Relaxed structures: W2GeSi3

Films of W2GeSi3 with (110) faces were cut to different thicknesses. Each has the bulk's composition, and bare surfaces. The in-plane lattice was held at the bulk's, and all atoms relaxed.

W2GeSi3 (P4mm), relaxed in PBE (GPAW):
{"group": "P4mm", "cell": {"a": 3.259, "c": 7.985}, "sites": [["Ge", "1b", 0.5, 0.5, 0.8357], ["Si", "1a", 0, 0, 0.3333], ["Si", "1a", 0, 0, 0.6578], ["Si", "1b", 0.5, 0.5, 0.1689], ["W", "1a", 0, 0, 0.0068], ["W", "1b", 0.5, 0.5, 0.4974]]}

The (110) surface of W2GeSi3 (P4mm), 4.6 Å film, relaxed in PBE (GPAW):
12
Lattice="7.985 0 0 0 4.6089 0 0 0 15.3037" pbc="T T F"
Ge 1.386 0 6.002
Si 6.529 0 6.309
Si 5.323 2.304 6.54
W 4.016 0 6.567
Si 2.709 2.304 6.551
W 7.984 2.304 6.935
W 7.984 0 8.369
W 4.016 2.304 8.737
Si 2.709 0 8.752
Si 5.323 0 8.764
Si 6.529 2.304 8.995
Ge 1.386 2.304 9.302

The (110) surface of W2GeSi3 (P4mm), 6.9 Å film, relaxed in PBE (GPAW):
18
Lattice="7.985 0 0 0 4.6089 0 0 0 17.6073" pbc="T T F"
Ge 1.21 0 6.241
Si 2.827 2.304 6.404
Si 6.63 0 6.529
Si 5.313 2.304 6.485
W 4.023 0 6.672
W 7.916 2.304 6.654
Si 2.695 0 8.804
Si 5.327 0 8.804
W 7.968 0 8.804
Ge 1.349 2.304 8.804
W 4.03 2.304 8.804
Si 6.635 2.304 8.804
W 4.023 0 10.935
W 7.916 2.304 10.953
Si 6.63 0 11.078
Si 5.313 2.304 11.123
Si 2.827 2.304 11.203
Ge 1.21 0 11.366

The (110) surface of W2GeSi3 (P4mm), 9.2 Å film, relaxed in PBE (GPAW):
24
Lattice="7.985 0 0 0 4.6089 0 0 0 19.911" pbc="T T F"
Ge 1.198 0 6.201
Si 2.85 2.304 6.399
Si 6.627 0 6.514
Si 5.311 2.304 6.515
W 7.9 2.304 6.622
W 4.032 0 6.656
Si 2.696 0 8.765
Si 5.332 0 8.807
W 7.953 0 8.81
Ge 1.341 2.304 8.753
Si 6.638 2.304 8.81
W 4.018 2.304 8.854
W 4.018 0 11.057
Si 6.638 0 11.101
Si 2.696 2.304 11.146
Si 5.332 2.304 11.104
W 7.953 2.304 11.101
Ge 1.341 0 11.158
W 7.9 0 13.289
W 4.032 2.304 13.255
Si 5.311 0 13.396
Si 6.627 2.304 13.397
Si 2.85 0 13.512
Ge 1.198 2.304 13.71
